Relaxed structures: HfVO4

Films of HfVO4 with (100) faces were cut to different thicknesses. Each has the bulk's composition, and bare surfaces. Indices refer to the conventional cell of the ordered crystal (P21). The in-plane lattice was held at the bulk's, and all atoms relaxed.

The (100) surface of HfVO4 (P21), 4.8 Å film, spin-polarized, relaxed in PBEsol:
12
Lattice="5.0177 0 0 0 5.0398 0 0 0 17.2608" pbc="T T F"
O 3.794 1.834 6.54
O 3.437 4.318 6.638
V 3.005 2.933 7.609
Hf 4.695 0.422 7.669
O 1.353 1.729 8.148
O 1.278 4.185 8.211
O 3.787 1.655 9.049
O 3.862 4.111 9.112
Hf 2.186 0.377 9.592
V 0.496 2.906 9.652
O 0.928 1.521 10.622
O 1.285 4.006 10.721

The (100) surface of HfVO4 (P21), 9.6 Å film, spin-polarized, relaxed in PBEsol:
24
Lattice="5.0177 0 0 0 5.0398 0 0 0 22.0743" pbc="T T F"
O 3.758 1.822 6.512
O 3.337 4.306 6.64
Hf 4.732 0.39 7.638
V 2.949 2.892 7.589
O 1.372 1.687 8.16
O 1.223 4.118 8.318
O 3.798 1.628 8.962
O 3.863 4.049 8.97
Hf 2.273 0.321 9.663
V 0.303 2.865 9.756
O 0.75 1.203 10.61
O 1.747 3.621 10.715
O 4.256 3.018 11.36
O 3.259 0.396 11.464
V 2.812 3.774 12.318
Hf 4.782 1.278 12.411
O 1.354 2.589 13.104
O 1.289 5.011 13.112
O 3.732 2.521 13.756
O 3.881 4.951 13.914
Hf 2.223 1.209 14.437
V 0.44 3.746 14.485
O 0.828 2.333 15.434
O 1.25 4.817 15.562

The (100) surface of HfVO4 (P21), 14.4 Å film, spin-polarized, relaxed in PBEsol:
36
Lattice="5.0177 0 0 0 5.0398 0 0 0 26.8877" pbc="T T F"
O 3.931 1.706 6.407
O 3.296 4.151 6.597
Hf 4.76 0.222 7.544
V 2.99 2.669 7.478
O 1.553 1.368 7.828
O 1.14 3.907 8.384
O 3.878 1.512 8.868
O 3.789 3.931 8.923
Hf 2.273 0.239 9.561
V 0.185 2.922 9.888
O 0.793 1.269 10.523
O 1.576 3.713 10.784
O 4.099 2.957 11.318
O 3.271 0.349 11.375
Hf 4.813 1.2 12.372
V 2.749 3.786 12.376
O 1.326 2.549 13.157
O 1.247 4.979 13.199
O 3.756 2.459 13.689
O 3.834 4.889 13.73
Hf 2.305 1.198 14.516
V 0.24 3.652 14.512
O 0.762 2.05 15.513
O 1.59 4.481 15.57
O 4.085 3.725 16.104
O 3.302 1.13 16.364
V 2.694 4.516 16.999
Hf 4.782 2.16 17.326
O 1.369 0.886 18.02
O 1.28 3.507 17.964
O 3.649 3.531 18.504
O 4.061 1.03 19.059
Hf 2.251 2.176 19.343
V 0.481 4.769 19.41
O 0.787 3.287 20.291
O 1.422 0.692 20.481
